Relaxed structures: Sn2SiGe2

In Sn2SiGe2, every Sn atom was replaced by Hg or Pb. Each began in the structure of Sn2SiGe2, and the atoms and the lattice relaxed within its symmetry.

Hg2SiGe2 (Cm), unstable to distortion according to a learned potential, relaxed in PBEsol (VASP):
{"group": "Cm", "cell": {"a": 22.666, "b": 3.941, "c": 5.345, "beta": 100.98}, "sites": [["Ge", "2a", 0.0048, 0.5, 0.6521], ["Ge", "2a", 0.2897, 0.5, 0.8309], ["Ge", "2a", 0.3969, 0.5, 0.0569], ["Ge", "2a", 0.4105, 0, 0.3311], ["Hg", "2a", 0.0621, 0, 0.3001], ["Hg", "2a", 0.1258, 0.5, 0.7017], ["Hg", "2a", 0.1897, 0, 0.3621], ["Hg", "2a", 0.3208, 0, 0.5497], ["Si", "2a", 0.2119, 0.5, 0.0777], ["Si", "2a", 0.4877, 0.5, 0.8875]]}

Pb2SiGe2 (Cm), relaxed in r2SCAN (VASP):
{"group": "Cm", "cell": {"a": 22.667, "b": 4.227, "c": 6.224, "beta": 105.39}, "sites": [["Ge", "2a", 0.3076, 0.5, 0.8429], ["Ge", "2a", 0.4018, 0.5, 0.1607], ["Ge", "2a", 0.4094, 0, 0.3925], ["Ge", "2a", 0.4893, 0, 0.7573], ["Pb", "2a", 0.0844, 0, 0.2951], ["Pb", "2a", 0.0997, 0.5, 0.6408], ["Pb", "2a", 0.2035, 0, 0.1847], ["Pb", "2a", 0.3116, 0, 0.5769], ["Si", "2a", 0.2115, 0.5, 0.9364], ["Si", "2a", 0.4812, 0.5, 0.9626]]}

Hg2SiGe2 (Cm), held on the lattice of Sn2SiGe2, relaxed in r2SCAN (VASP):
{"group": "Cm", "cell": {"a": 21.967, "b": 4.223, "c": 5.98, "beta": 105.5}, "sites": [["Ge", "2a", 0.3004, 0.5, 0.8256], ["Ge", "2a", 0.402, 0.5, 0.128], ["Ge", "2a", 0.403, 0, 0.3576], ["Ge", "2a", 0.4897, 0, 0.719], ["Hg", "2a", 0.079, 0, 0.3101], ["Hg", "2a", 0.1071, 0.5, 0.7052], ["Hg", "2a", 0.2016, 0, 0.199], ["Hg", "2a", 0.3186, 0, 0.5856], ["Si", "2a", 0.2134, 0.5, 0.987], ["Si", "2a", 0.4853, 0.5, 0.9329]]}

Hg2SiGe2 (Cm), held on the lattice of Sn2SiGe2, relaxed in PBEsol (VASP):
{"group": "Cm", "cell": {"a": 21.909, "b": 4.211, "c": 5.964, "beta": 105.53}, "sites": [["Ge", "2a", 0.3, 0.5, 0.8232], ["Ge", "2a", 0.4025, 0.5, 0.1253], ["Ge", "2a", 0.4027, 0, 0.3559], ["Ge", "2a", 0.4902, 0, 0.7176], ["Hg", "2a", 0.0782, 0, 0.3166], ["Hg", "2a", 0.1079, 0.5, 0.7002], ["Hg", "2a", 0.2002, 0, 0.2037], ["Hg", "2a", 0.3178, 0, 0.5825], ["Si", "2a", 0.2132, 0.5, 0.9912], ["Si", "2a", 0.4871, 0.5, 0.9337]]}
